Relaxed structures: CoPd

A uniaxial stress strained CoPd along [0001]. Positive strain is tensile. Indices refer to the conventional cell of the ordered crystal (R-3m). On the cubic axes of the simpler crystal in which Co and Pd aren't told apart, [0001] is of the type <111>. The atoms and the rest of the lattice relaxed, so that the only stress is the imposed one.

CoPd (R-3m), +0.75% uniaxial strain along [0001], spin-polarized, relaxed in PBE (VASP):
{"group": "R-3m", "cell": {"a": 2.675, "c": 12.985}, "sites": [["Co", "3b", 0, 0, 0.5], ["Pd", "3a", 0, 0, 0]]}

CoPd (R-3m), +1.5% uniaxial strain along [0001], spin-polarized, relaxed in PBE (VASP):
{"group": "R-3m", "cell": {"a": 2.671, "c": 13.082}, "sites": [["Co", "3b", 0, 0, 0.5], ["Pd", "3a", 0, 0, 0]]}

CoPd (R-3m), +2.25% uniaxial strain along [0001], spin-polarized, relaxed in PBE (VASP):
{"group": "R-3m", "cell": {"a": 2.667, "c": 13.178}, "sites": [["Co", "3b", 0, 0, 0.5], ["Pd", "3a", 0, 0, 0]]}

CoPd (R-3m), +2.25% uniaxial strain along [0001], other dimensions held, spin-polarized, relaxed in PBE (VASP):
{"group": "R-3m", "cell": {"a": 2.68, "c": 13.178}, "sites": [["Co", "3b", 0, 0, 0.5], ["Pd", "3a", 0, 0, 0]]}
